Relaxed structures: MoCoPt14

One point defect at a time was put into MoCoPt14: Co-on-Pt antisite (site 2 of 5); Pt vacancy (site 3 of 5); Pt vacancy (site 5 of 5). The perfect cell has 32 atoms. Its lattice was held, and the atoms relaxed.

MoCoPt14 (P4/mmm), spin-polarized, relaxed in r2SCAN:
{"group": "P4/mmm", "cell": {"a": 5.516, "c": 7.932}, "sites": [["Co", "1c", 0.5, 0.5, 0], ["Mo", "1a", 0, 0, 0], ["Pt", "1b", 0, 0, 0.5], ["Pt", "1d", 0.5, 0.5, 0.5], ["Pt", "2e", 0, 0.5, 0.5], ["Pt", "2f", 0, 0.5, 0], ["Pt", "8r", 0.2495, 0.2495, 0.2416]]}

MoCoPt14 (P4/mmm), spin-polarized, relaxed in PBEsol:
{"group": "P4/mmm", "cell": {"a": 5.493, "c": 7.843}, "sites": [["Co", "1c", 0.5, 0.5, 0], ["Mo", "1a", 0, 0, 0], ["Pt", "1b", 0, 0, 0.5], ["Pt", "1d", 0.5, 0.5, 0.5], ["Pt", "2e", 0, 0.5, 0.5], ["Pt", "2f", 0, 0.5, 0], ["Pt", "8r", 0.2501, 0.2501, 0.2418]]}

A neutral Co-on-Pt antisite (site 2 of 5) in MoCoPt14 (P4/mmm), 32-atom cell, spin-polarized, relaxed in r2SCAN:
{"group": "I4/mmm", "cell": {"a": 7.801, "c": 15.863}, "sites": [["Co", "2b", 0, 0, 0.5], ["Co", "4e", 0, 0, 0.2494], ["Mo", "4d", 0, 0.5, 0.25], ["Pt", "2a", 0, 0, 0], ["Pt", "4c", 0, 0.5, 0], ["Pt", "8f", 0.25, 0.25, 0.25], ["Pt", "8h", 0.2476, 0.2476, 0.5], ["Pt", "16n", 0, 0.2468, 0.3725], ["Pt", "16n", 0, 0.2529, 0.1288]]}

A neutral Co-on-Pt antisite (site 2 of 5) in MoCoPt14 (P4/mmm), 32-atom cell, spin-polarized, relaxed in PBEsol:
{"group": "I4/mmm", "cell": {"a": 7.768, "c": 15.687}, "sites": [["Co", "2b", 0, 0, 0.5], ["Co", "4e", 0, 0, 0.2495], ["Mo", "4d", 0, 0.5, 0.25], ["Pt", "2a", 0, 0, 0], ["Pt", "4c", 0, 0.5, 0], ["Pt", "8f", 0.25, 0.25, 0.25], ["Pt", "8h", 0.2466, 0.2466, 0.5], ["Pt", "16n", 0, 0.2462, 0.3725], ["Pt", "16n", 0, 0.2516, 0.1287]]}

A neutral Pt vacancy (site 3 of 5) in MoCoPt14 (P4/mmm), 32-atom cell, spin-polarized, relaxed in r2SCAN:
{"group": "Fmmm", "cell": {"a": 11.032, "b": 11.032, "c": 15.863}, "sites": [["Co", "8c", 0, 0.25, 0.25], ["Mo", "8d", 0.25, 0, 0.25], ["Pt", "4b", 0, 0, 0.5], ["Pt", "8e", 0.25, 0.25, 0], ["Pt", "8f", 0.25, 0.25, 0.25], ["Pt", "8g", 0.2424, 0, 0], ["Pt", "8h", 0, 0.2463, 0], ["Pt", "8i", 0, 0, 0.2495], ["Pt", "32p", 0.1238, 0.1239, 0.1276], ["Pt", "32p", 0.1259, 0.1249, 0.3717]]}

A neutral Pt vacancy (site 3 of 5) in MoCoPt14 (P4/mmm), 32-atom cell, spin-polarized, relaxed in PBEsol:
{"group": "Fmmm", "cell": {"a": 10.985, "b": 10.985, "c": 15.687}, "sites": [["Co", "8c", 0, 0.25, 0.25], ["Mo", "8d", 0.25, 0, 0.25], ["Pt", "4b", 0, 0, 0.5], ["Pt", "8e", 0.25, 0.25, 0], ["Pt", "8f", 0.25, 0.25, 0.25], ["Pt", "8g", 0.2415, 0, 0], ["Pt", "8h", 0, 0.2457, 0], ["Pt", "8i", 0, 0, 0.2496], ["Pt", "32p", 0.1234, 0.1242, 0.1277], ["Pt", "32p", 0.1257, 0.1251, 0.372]]}

A neutral Pt vacancy (site 5 of 5) in MoCoPt14 (P4/mmm), 32-atom cell, spin-polarized, relaxed in r2SCAN:
31
Lattice="-5.5159 5.5159 0 -5.5159 -5.5159 0 5.5159 0 7.9316" pbc="T T T"
Mo -5.504 -5.504 0.012
Pt -5.468 -2.82 0.031
Co -2.779 -2.779 0.031
Co -8.262 -2.747 0.015
Pt -8.336 0.048 0.031
Mo -5.516 0 0.01
Pt -2.781 0.01 0.034
Pt -5.506 2.735 0.034
Pt -6.9 -1.384 1.876
Pt -4.151 -1.445 1.916
Pt -1.39 -1.39 1.926
Pt -6.961 1.365 1.916
Pt -4.136 1.38 1.934
Pt -1.276 1.358 1.926
Pt -4.158 4.24 1.926
Pt -2.772 -5.499 3.928
Pt -5.499 -2.772 3.928
Pt -2.79 -2.79 3.918
Pt -2.753 0.003 3.942
Pt 0.039 0.039 3.922
Pt -5.513 2.763 3.942
Pt -5.535 -0.019 3.959
Pt -2.732 2.784 3.968
Pt -1.384 -4.122 6.014
Pt -4.122 -1.384 6.014
Pt -1.379 -1.379 6.002
Pt 1.364 -1.371 6.014
Pt -4.143 1.373 5.993
Pt -1.371 1.364 6.014
Pt 1.38 1.38 6.008
Pt -1.363 4.153 6.075

A neutral Pt vacancy (site 5 of 5) in MoCoPt14 (P4/mmm), 32-atom cell, spin-polarized, relaxed in PBEsol:
31
Lattice="-5.4927 5.4927 0 -5.4927 -5.4927 0 5.4927 0 7.8434" pbc="T T T"
Mo -5.481 -5.481 0.013
Pt -5.437 -2.806 0.033
Co -2.762 -2.762 0.021
Co -8.225 -2.732 0.012
Mo -5.494 -0.001 0.008
Pt -2.769 0.013 0.032
Pt -8.299 0.056 0.033
Pt -5.479 2.724 0.032
Pt -6.872 -1.379 1.861
Pt -4.122 -1.441 1.897
Pt -1.382 -1.382 1.901
Pt -6.934 1.37 1.897
Pt -4.119 1.374 1.92
Pt -1.288 1.363 1.902
Pt -4.13 4.204 1.902
Pt -2.767 -5.474 3.885
Pt -5.474 -2.767 3.885
Pt -2.777 -2.777 3.877
Pt -5.514 -0.021 3.914
Pt -2.742 0 3.902
Pt 0.027 0.027 3.883
Pt -5.493 2.751 3.902
Pt -2.722 2.771 3.923
Pt -1.382 -4.103 5.947
Pt -4.103 -1.382 5.947
Pt -1.376 -1.376 5.946
Pt 1.365 -1.369 5.946
Pt -4.122 1.37 5.923
Pt -1.369 1.365 5.946
Pt 1.376 1.376 5.936
Pt -1.363 4.13 5.999
